Hexagonal Zr2Ni3Si from first principles

The starting structure is Materials Project mp-1215663.

Method
VASP relaxed the atoms and the lattice in PBE, with PBE PAW potentials (Si, Ni_pv, Zr_sv), a 520 eV cutoff, Gaussian smearing of 0.1 eV and 6×6×4 k-points along the computed cell's own vectors. The spins are collinear and spin–orbit coupling is left out, so no moment has an orbital part. An atom's moment is the part within a sphere round it, so the atoms' moments needn't add up to the cell's.

Computing times, on virtual CPUs of a shared server
Method | k-points | Work | Runs | Total CPU time
PBE (VASP) | 6×6×4 | 1 cell of 12 atoms, relaxed | 6 | 3 h
A total includes any relaxation, mostly from another method's geometry, and further runs for band edges, spin states, other properties or references, whose cells and meshes can differ.

The PBE formation energy is against the pure elements, each relaxed by the same method, and has no fitted corrections. In a test on known compounds, such values lay typically 0.05 eV per atom from measured enthalpies, and over 0.18 in one case of ten. It doesn't show whether the crystal is stable against other compounds.

Structure
The crystal is hexagonal, P63/mmc (No. 194), with a = 5.025 Å, c = 7.805 Å. These and the sites are of the conventional cell, and the computed one has 12 atoms.

Element | Site | Position | Spin moment in PBE (μB)
Si | 2a | 0, 0, 0 | 0.00
Ni | 6h | 0.3352, 0.1676, 1/4 | 0.00
Zr | 4f | 1/3, 2/3, 0.0524 | 0.00

Results
Net spin moment of the 12-atom cell: PBE gives 0.00 μB
Formation energy: PBE gives −0.644 eV/atom
Volume: PBE gives 14.22 Å³ per atom

In PBE the state given has no atom with a moment of 0.1 μB or more, and no gap or one of under 0.1 eV. Its spins started with sizes of 1.5 μB on Ni. The crystal was first relaxed from a start with parallel spins, and two other patterns of signs were then tried at that geometry. Both ended with much the same moments as the first. An order that wasn't tried may lie lower. The relaxation kept the symmetry of the atoms and their starting spins. Any distortions of under 0.02 Å were then averaged out.